Relaxed structures: MgAgP

One point defect at a time was put into MgAgP: Mg vacancy; P-on-Mg antisite. The perfect cell has 24 atoms. Its lattice was held, and the atoms relaxed.

MgAgP (F-43m), relaxed in r2SCAN (VASP):
{"group": "F-43m", "cell": {"a": 6.095}, "sites": [["Ag", "4b", 0, 0, 0.5], ["Mg", "4a", 0, 0, 0], ["P", "4d", 0.25, 0.25, 0.75]]}

MgAgP (F-43m), relaxed in SOGGA11 (VASP):
{"group": "F-43m", "cell": {"a": 6.215}, "sites": [["Ag", "4b", 0, 0, 0.5], ["Mg", "4a", 0, 0, 0], ["P", "4d", 0.25, 0.25, 0.75]]}

A neutral Mg vacancy in MgAgP (F-43m), 24-atom cell, relaxed in r2SCAN (VASP):
{"group": "F-43m", "cell": {"a": 12.191}, "sites": [["Ag", "4c", 0.25, 0.25, 0.25], ["Ag", "4d", 0.25, 0.25, 0.75], ["Ag", "24f", 0, 0, 0.2369], ["Mg", "4b", 0, 0, 0.5], ["Mg", "24g", 0.0004, 0.25, 0.25], ["P", "16e", 0.124, 0.124, 0.624], ["P", "16e", 0.1266, 0.1266, 0.1266]]}

A neutral Mg vacancy in MgAgP (F-43m), 24-atom cell, relaxed in PBEsol (GPAW):
{"group": "F-43m", "cell": {"a": 12.113}, "sites": [["Ag", "4c", 0.25, 0.25, 0.25], ["Ag", "4d", 0.25, 0.25, 0.75], ["Ag", "24f", 0, 0, 0.2402], ["Mg", "4b", 0, 0, 0.5], ["Mg", "24g", 0.0018, 0.25, 0.25], ["P", "16e", 0.1243, 0.1243, 0.6243], ["P", "16e", 0.1246, 0.1246, 0.1246]]}

A neutral Mg vacancy in MgAgP (F-43m), 24-atom cell, relaxed in SOGGA11 (VASP):
{"group": "F-43m", "cell": {"a": 12.43}, "sites": [["Ag", "4c", 0.25, 0.25, 0.25], ["Ag", "4d", 0.25, 0.25, 0.75], ["Ag", "24f", 0, 0, 0.2326], ["Mg", "4b", 0, 0, 0.5], ["Mg", "24g", 0, 0.25, 0.25], ["P", "16e", 0.1241, 0.1241, 0.6241], ["P", "16e", 0.1282, 0.1282, 0.1282]]}

A neutral P-on-Mg antisite in MgAgP (F-43m), 24-atom cell, spin-polarized, relaxed in r2SCAN (VASP):
{"group": "F-43m", "cell": {"a": 12.191}, "sites": [["Ag", "4c", 0.25, 0.25, 0.25], ["Ag", "4d", 0.25, 0.25, 0.75], ["Ag", "24f", 0, 0, 0.2523], ["Mg", "4b", 0, 0, 0.5], ["Mg", "24g", 0.0011, 0.25, 0.25], ["P", "4a", 0, 0, 0], ["P", "16e", 0.1231, 0.1231, 0.1231], ["P", "16e", 0.1253, 0.1253, 0.6253]]}

A neutral P-on-Mg antisite in MgAgP (F-43m), 24-atom cell, spin-polarized, relaxed in PBEsol (GPAW):
{"group": "F-43m", "cell": {"a": 12.113}, "sites": [["Ag", "4c", 0.25, 0.25, 0.25], ["Ag", "4d", 0.25, 0.25, 0.75], ["Ag", "24f", 0, 0, 0.2551], ["Mg", "4b", 0, 0, 0.5], ["Mg", "24g", 0.0026, 0.25, 0.25], ["P", "4a", 0, 0, 0], ["P", "16e", 0.119, 0.119, 0.119], ["P", "16e", 0.1258, 0.1258, 0.6258]]}

A neutral P-on-Mg antisite in MgAgP (F-43m), 24-atom cell, spin-polarized, relaxed in SOGGA11 (VASP):
{"group": "F-43m", "cell": {"a": 12.43}, "sites": [["Ag", "4c", 0.25, 0.25, 0.25], ["Ag", "4d", 0.25, 0.25, 0.75], ["Ag", "24f", 0, 0, 0.2463], ["Mg", "4b", 0, 0, 0.5], ["Mg", "24g", 0.0007, 0.25, 0.75], ["P", "4a", 0, 0, 0], ["P", "16e", 0.1247, 0.1247, 0.6247], ["P", "16e", 0.1252, 0.1252, 0.1252]]}
